Relaxed structures: Ga4TeSe3

In Ga4TeSe3, one Se atom in 12 (site 2 of 3) was replaced by P, S or Cl. All runs used one cell of 32 atoms, in which the atoms and the lattice relaxed.

Ga4TeSe3 (P3m1), relaxed in PBE+D3(BJ) (VASP):
{"group": "P3m1", "cell": {"a": 3.853, "c": 16.199}, "sites": [["Ga", "1a", 0, 0, 0.678], ["Ga", "1a", 0, 0, 0.829], ["Ga", "1c", "2/3", "1/3", 0.1678], ["Ga", "1c", "2/3", "1/3", 0.3181], ["Se", "1a", 0, 0, 0.0971], ["Se", "1c", "2/3", "1/3", 0.6073], ["Se", "1c", "2/3", "1/3", 0.8993], ["Te", "1a", 0, 0, 0.4034]]}

P substituting for Se (site 2 of 3) in Ga4TeSe3 (P3m1), 1 in 12, spin-polarized, relaxed in PBE+D3(BJ) (VASP):
{"group": "P3m1", "cell": {"a": 7.689, "c": 15.969}, "sites": [["Ga", "1a", 0, 0, 0.6793], ["Ga", "1a", 0, 0, 0.8326], ["Ga", "1b", "1/3", "2/3", 0.1643], ["Ga", "1b", "1/3", "2/3", 0.3171], ["Ga", "3d", 0.3122, 0.1561, 0.161], ["Ga", "3d", 0.3324, 0.1662, 0.3143], ["Ga", "3d", 0.5002, 0.0003, 0.6791], ["Ga", "3d", 0.5003, 0.0006, 0.8325], ["P", "1a", 0, 0, 0.0931], ["Se", "1b", "1/3", "2/3", 0.6074], ["Se", "1b", "1/3", "2/3", 0.903], ["Se", "3d", 0.3329, 0.1665, 0.9036], ["Se", "3d", 0.3332, 0.1666, 0.6073], ["Se", "3d", 0.5008, 0.0017, 0.0975], ["Te", "1a", 0, 0, 0.405], ["Te", "3d", 0.5008, 0.0017, 0.4041]]}

S substituting for Se (site 2 of 3) in Ga4TeSe3 (P3m1), 1 in 12, relaxed in PBE+D3(BJ) (VASP):
{"group": "P3m1", "cell": {"a": 7.684, "c": 16.175}, "sites": [["Ga", "1a", 0, 0, 0.6783], ["Ga", "1a", 0, 0, 0.8295], ["Ga", "1b", "1/3", "2/3", 0.1668], ["Ga", "1b", "1/3", "2/3", 0.3172], ["Ga", "3d", 0.3267, 0.1633, 0.1665], ["Ga", "3d", 0.3308, 0.1654, 0.3172], ["Ga", "3d", 0.5, 0, 0.6783], ["Ga", "3d", 0.5001, 0.0002, 0.8295], ["S", "1a", 0, 0, 0.1041], ["Se", "1b", "1/3", "2/3", 0.6071], ["Se", "1b", "1/3", "2/3", 0.8999], ["Se", "3d", 0.0001, 0.5, 0.0962], ["Se", "3d", 0.333, 0.1665, 0.9003], ["Se", "3d", 0.3334, 0.1667, 0.6071], ["Te", "1a", 0, 0, 0.4047], ["Te", "3d", 0.5003, 0.0006, 0.4023]]}

Cl substituting for Se (site 2 of 3) in Ga4TeSe3 (P3m1), 1 in 12, spin-polarized, relaxed in PBE+D3(BJ) (VASP):
{"group": "P3m1", "cell": {"a": 7.742, "c": 16.063}, "sites": [["Cl", "1a", 0, 0, 0.1097], ["Ga", "1a", 0, 0, 0.6761], ["Ga", "1a", 0, 0, 0.8287], ["Ga", "1b", "1/3", "2/3", 0.1652], ["Ga", "1b", "1/3", "2/3", 0.3174], ["Ga", "3d", 0.3353, 0.1677, 0.3209], ["Ga", "3d", 0.3593, 0.1797, 0.1684], ["Ga", "3d", 0.5001, 0.0002, 0.6766], ["Ga", "3d", 0.5002, 0.0003, 0.8294], ["Se", "1b", "1/3", "2/3", 0.6058], ["Se", "1b", "1/3", "2/3", 0.8999], ["Se", "3d", 0.0025, 0.5012, 0.0911], ["Se", "3d", 0.3321, 0.1661, 0.8999], ["Se", "3d", 0.3332, 0.1666, 0.6056], ["Te", "1a", 0, 0, 0.4043], ["Te", "3d", 0.0035, 0.5017, 0.4057]]}
